Computed properties of SrAg2InGe (Imm2)

SrAg2InGe was derived from SrAg2GaGe (Imm2) by replacing Ga by In.

We optimised the atoms and lattice with plane-wave r2SCAN, keeping the symmetry. For comparison we relaxed it with PBEsol and the machine-learned potential PET-OMat-S.

Computing times, on virtual CPUs of a shared Intel Xeon server
Method | k-points | One run
r2SCAN | 9×9×9 | 4.3 min on 2 CPUs
PBEsol | 9×9×9 | 3.9 min on 1 CPU
r2SCAN+SOC | 9×9×9 | 7.7 min on 2 CPUs
HISS | 7×7×7 | 4.6 min on 4 CPUs
PET-OMat-S | n/a | under 1 s on 1 CPU
One run is the wall time to compute the 5-atom cell from scratch, at fixed geometry with those k-points, plus any analysis of its bands, orbitals and charges, which differs between methods.

The density of states is a broadened average over interpolated bands, and can be 20% or more from the value at the Fermi level itself.

The crystal is orthorhombic (Imm2). Its primitive cell in JSON:
{"lattice_angstrom": [[-4.3429, 0.0, 0.0], [0.0, 4.5494, 0.0], [2.1715, -2.2747, -5.911]], "species": ["In", "Ge", "Sr", "Ag", "Ag"], "fractional": [[0.749, 0.249, 0.4979], [0.3928, 0.3928, 0.7857], [0.9962, 0.9962, 0.9924], [0.6106, 0.6106, 0.2211], [0.2697, 0.7697, 0.5395]]}

At 0 K, r2SCAN finds no imaginary vibration at the zone centre.

Property | r2SCAN | PBEsol | PET-OMat-S
Formation energy (eV/atom) | −0.360 | −0.341 | −0.328
Volume per atom (Å³) | 23.36 | 22.59 | 24.05
Bulk modulus (GPa) | n/a | 64 | 51
Density of states at E_F (states/eV per atom) | 0.37 | 0.42 | n/a
Shear modulus (GPa) | n/a | 25 | 22
Debye temperature from elasticity (K) | n/a | 221 | 209
Highest phonon at Γ (cm⁻¹) | 199 | 206 | 183

It has no band gap in r2SCAN. It has none in HISS either.